Relaxed structures: MgHfPt14

One point defect at a time was put into MgHfPt14: Pt vacancy (site 1 of 5); Hf-on-Pt antisite (site 1 of 5); B interstitial. The perfect cell has 32 atoms. Its lattice was held, and the atoms relaxed.

A neutral Pt vacancy (site 1 of 5) in MgHfPt14 (P4/mmm), 32-atom cell, relaxed in r2SCAN:
{"group": "I4/mmm", "cell": {"a": 7.84, "c": 16.128}, "sites": [["Hf", "4d", 0, 0.5, 0.25], ["Mg", "4e", 0, 0, 0.2491], ["Pt", "2b", 0, 0, 0.5], ["Pt", "4c", 0, 0.5, 0], ["Pt", "8f", 0.25, 0.25, 0.25], ["Pt", "8h", 0.2487, 0.2487, 0.5], ["Pt", "16n", 0, 0.2456, 0.1225], ["Pt", "16n", 0, 0.2516, 0.3736]]}

A neutral Pt vacancy (site 1 of 5) in MgHfPt14 (P4/mmm), 32-atom cell, relaxed in PBEsol:
{"group": "I4/mmm", "cell": {"a": 7.807, "c": 16.0}, "sites": [["Hf", "4d", 0, 0.5, 0.25], ["Mg", "4e", 0, 0, 0.2493], ["Pt", "2b", 0, 0, 0.5], ["Pt", "4c", 0, 0.5, 0], ["Pt", "8f", 0.25, 0.25, 0.25], ["Pt", "8h", 0.2497, 0.2497, 0.5], ["Pt", "16n", 0, 0.2461, 0.1224], ["Pt", "16n", 0, 0.2512, 0.3743]]}

A neutral Hf-on-Pt antisite (site 1 of 5) in MgHfPt14 (P4/mmm), 32-atom cell, relaxed in r2SCAN:
{"group": "I4/mmm", "cell": {"a": 7.84, "c": 16.128}, "sites": [["Hf", "2a", 0, 0, 0], ["Hf", "4d", 0, 0.5, 0.25], ["Mg", "4e", 0, 0, 0.2499], ["Pt", "2b", 0, 0, 0.5], ["Pt", "4c", 0, 0.5, 0], ["Pt", "8f", 0.25, 0.25, 0.25], ["Pt", "8h", 0.2499, 0.2499, 0.5], ["Pt", "16n", 0, 0.2493, 0.1253], ["Pt", "16n", 0, 0.2503, 0.374]]}

A neutral Hf-on-Pt antisite (site 1 of 5) in MgHfPt14 (P4/mmm), 32-atom cell, relaxed in PBEsol:
{"group": "I4/mmm", "cell": {"a": 7.807, "c": 16.0}, "sites": [["Hf", "2a", 0, 0, 0], ["Hf", "4d", 0, 0.5, 0.25], ["Mg", "4e", 0, 0, 0.2498], ["Pt", "2b", 0, 0, 0.5], ["Pt", "4c", 0, 0.5, 0], ["Pt", "8f", 0.25, 0.25, 0.25], ["Pt", "8h", 0.2495, 0.2495, 0.5], ["Pt", "16n", 0, 0.2496, 0.1251], ["Pt", "16n", 0, 0.2502, 0.3744]]}

A neutral B interstitial in MgHfPt14 (P4/mmm), 32-atom cell, relaxed in r2SCAN:
{"group": "Fmm2", "cell": {"a": 11.088, "b": 11.088, "c": 16.128}, "sites": [["B", "4a", 0, 0, 0.1197], ["Hf", "8c", 0, 0.2478, 0.7488], ["Mg", "8d", 0.2489, 0, 0.7479], ["Pt", "4a", 0, 0, 0.2507], ["Pt", "4a", 0, 0, 0.4979], ["Pt", "4a", 0, 0, 0.7487], ["Pt", "4a", 0, 0, 0.9897], ["Pt", "8b", 0.25, 0.25, 0.2486], ["Pt", "8b", 0.25, 0.25, 0.4954], ["Pt", "8c", 0, 0.2477, 0.4961], ["Pt", "8d", 0.2475, 0, 0.4964], ["Pt", "16e", 0.123, 0.1232, 0.6246], ["Pt", "16e", 0.125, 0.1249, 0.3714], ["Pt", "16e", 0.1261, 0.1255, 0.8704], ["Pt", "16e", 0.1319, 0.1316, 0.1222]]}

A neutral B interstitial in MgHfPt14 (P4/mmm), 32-atom cell, relaxed in PBEsol:
{"group": "Fmm2", "cell": {"a": 11.04, "b": 11.04, "c": 16.0}, "sites": [["B", "4a", 0, 0, 0.1205], ["Hf", "8c", 0, 0.248, 0.7486], ["Mg", "8d", 0.2491, 0, 0.7478], ["Pt", "4a", 0, 0, 0.2515], ["Pt", "4a", 0, 0, 0.4976], ["Pt", "4a", 0, 0, 0.7485], ["Pt", "4a", 0, 0, 0.9899], ["Pt", "8b", 0.25, 0.25, 0.2486], ["Pt", "8b", 0.25, 0.25, 0.4953], ["Pt", "8c", 0, 0.248, 0.4961], ["Pt", "8d", 0.2479, 0, 0.4965], ["Pt", "16e", 0.1229, 0.1232, 0.6239], ["Pt", "16e", 0.1251, 0.1251, 0.3719], ["Pt", "16e", 0.1259, 0.1254, 0.8707], ["Pt", "16e", 0.1322, 0.1318, 0.1219]]}
